Relaxed structures: LaPdGa3

One point defect at a time was put into LaPdGa3: Pd vacancy; Ga vacancy (5-fold site); La vacancy. The perfect cell has 25 atoms. Its lattice was held, and the atoms relaxed.

A neutral Pd vacancy in LaPdGa3 (I-4m2), 25-atom cell, relaxed in LDA (VASP):
{"group": "I-4", "cell": {"a": 9.453, "c": 10.422}, "sites": [["Ga", "2a", 0, 0, 0], ["Ga", "4f", 0, 0.5, 0.6295], ["Ga", "8g", 0.0957, 0.809, 0.1514], ["Ga", "8g", 0.0983, 0.7858, 0.3868], ["Ga", "8g", 0.1211, 0.3115, 0.4994], ["La", "2c", 0, 0.5, 0.25], ["La", "8g", 0.0988, 0.7991, 0.7341], ["Pd", "8g", 0.0858, 0.2816, 0.9962]]}

A neutral Ga vacancy (5-fold site) in LaPdGa3 (I-4m2), 25-atom cell, relaxed in LDA (VASP):
24
Lattice="-2.1138 6.3413 -5.2109 6.3413 2.1138 -5.2109 -6.3413 -2.1138 -5.2109" pbc="T T T"
Pd 0 6.341 -13.054
Ga -2.027 4.087 -12.904
Ga -2.114 2.114 -11.002
La -4.333 4.332 -10.474
La 0.024 4.327 -10.375
Ga 2.195 6.343 -9.156
Ga -6.152 2.057 -9.106
Ga 1.924 2.171 -9.106
Ga -0.52 2.044 -8.134
Ga -3.707 2.183 -8.134
Pd -2.198 0.119 -7.923
Pd -2.03 4.109 -7.923
Ga 0 6.341 -7.821
Pd 2.453 4.25 -7.695
Ga -4.403 0.127 -6.585
Ga 0.176 4.101 -6.585
Ga -0.028 0.017 -6.531
Ga -4.2 4.211 -6.531
La -2.008 6.237 -5.263
La 2.09 2.014 -5.164
La -2.114 2.114 -5.238
Ga -0.081 -0.002 -3.945
Ga -2.201 0.141 -2.482
Pd -0.339 2.091 -2.484

A neutral La vacancy in LaPdGa3 (I-4m2), 25-atom cell, relaxed in LDA (VASP):
{"group": "I-4", "cell": {"a": 9.453, "c": 10.422}, "sites": [["Ga", "2a", 0, 0, 0], ["Ga", "4f", 0, 0.5, 0.636], ["Ga", "8g", 0.0877, 0.3031, 0.4975], ["Ga", "8g", 0.1044, 0.7962, 0.1257], ["Ga", "8g", 0.1054, 0.8048, 0.3659], ["La", "8g", 0.1018, 0.8027, 0.7541], ["Pd", "2b", 0, 0, 0.5], ["Pd", "8g", 0.0992, 0.3063, 0.0016]]}
